Relaxed structures: NbW3Se8

In NbW3Se8, one W atom in 6 (site 3 of 3) was replaced by Mo or Bi. All runs used one cell of 24 atoms, in which the atoms and the lattice relaxed.

Mo substituting for W (site 3 of 3) in NbW3Se8 (Pmm2), 1 in 6, relaxed in PBE+D3(BJ) (GPAW):
{"group": "Amm2", "cell": {"a": 12.621, "b": 6.629, "c": 11.486}, "sites": [["Mo", "2a", 0, 0, 0.1667], ["Nb", "4e", 0.5, 0.25, 0.5867], ["Se", "4c", 0.1319, 0, 0.8334], ["Se", "4c", 0.1321, 0, 0.3332], ["Se", "4c", 0.364, 0, 0.6681], ["Se", "4c", 0.364, 0, 0.1681], ["Se", "8f", 0.1321, 0.2498, 0.0834], ["Se", "8f", 0.3683, 0.25, 0.4151], ["W", "2a", 0, 0, 0.6662], ["W", "2b", 0.5, 0, 0.3302], ["W", "2b", 0.5, 0, 0.8302], ["W", "4d", 0, 0.2491, 0.4169]]}

Mo substituting for W (site 3 of 3) in NbW3Se8 (Pmm2), 1 in 6, relaxed in r2SCAN+rVV10 (VASP):
{"group": "Amm2", "cell": {"a": 13.023, "b": 6.699, "c": 11.595}, "sites": [["Mo", "2a", 0, 0, 0.8333], ["Nb", "4e", 0.5, 0.2499, 0.9114], ["Se", "4c", 0.1265, 0, 0.1666], ["Se", "4c", 0.1268, 0, 0.6665], ["Se", "4c", 0.3684, 0, 0.8318], ["Se", "4c", 0.3685, 0, 0.3318], ["Se", "8f", 0.1267, 0.2498, 0.4167], ["Se", "8f", 0.3744, 0.25, 0.5849], ["W", "2a", 0, 0, 0.334], ["W", "2b", 0.5, 0, 0.1718], ["W", "2b", 0.5, 0, 0.6719], ["W", "4d", 0, 0.249, 0.5831]]}

Bi substituting for W (site 3 of 3) in NbW3Se8 (Pmm2), 1 in 6, relaxed in PBE+D3(BJ) (GPAW):
{"group": "Amm2", "cell": {"a": 12.449, "b": 6.837, "c": 11.849}, "sites": [["Bi", "2a", 0, 0, 0.1672], ["Nb", "4e", 0.5, 0.2483, 0.086], ["Se", "4c", 0.1274, 0, 0.8332], ["Se", "4c", 0.14, 0, 0.3486], ["Se", "4c", 0.365, 0, 0.1686], ["Se", "4c", 0.3665, 0, 0.6692], ["Se", "8f", 0.1396, 0.2277, 0.5756], ["Se", "8f", 0.3694, 0.25, 0.4144], ["W", "2a", 0, 0, 0.6605], ["W", "2b", 0.5, 0, 0.3304], ["W", "2b", 0.5, 0, 0.8316], ["W", "4d", 0, 0.2411, 0.4195]]}

Bi substituting for W (site 3 of 3) in NbW3Se8 (Pmm2), 1 in 6, relaxed in r2SCAN+rVV10 (VASP):
{"group": "Amm2", "cell": {"a": 12.812, "b": 6.913, "c": 11.983}, "sites": [["Bi", "2a", 0, 0, 0.1669], ["Nb", "4e", 0.5, 0.2472, 0.0865], ["Se", "4c", 0.1225, 0, 0.8331], ["Se", "4c", 0.1336, 0, 0.3478], ["Se", "4c", 0.3696, 0, 0.169], ["Se", "4c", 0.3718, 0, 0.6695], ["Se", "8f", 0.1334, 0.2283, 0.5758], ["Se", "8f", 0.3744, 0.2495, 0.4143], ["W", "2a", 0, 0, 0.6601], ["W", "2b", 0.5, 0, 0.3297], ["W", "2b", 0.5, 0, 0.832], ["W", "4d", 0, 0.2404, 0.4196]]}
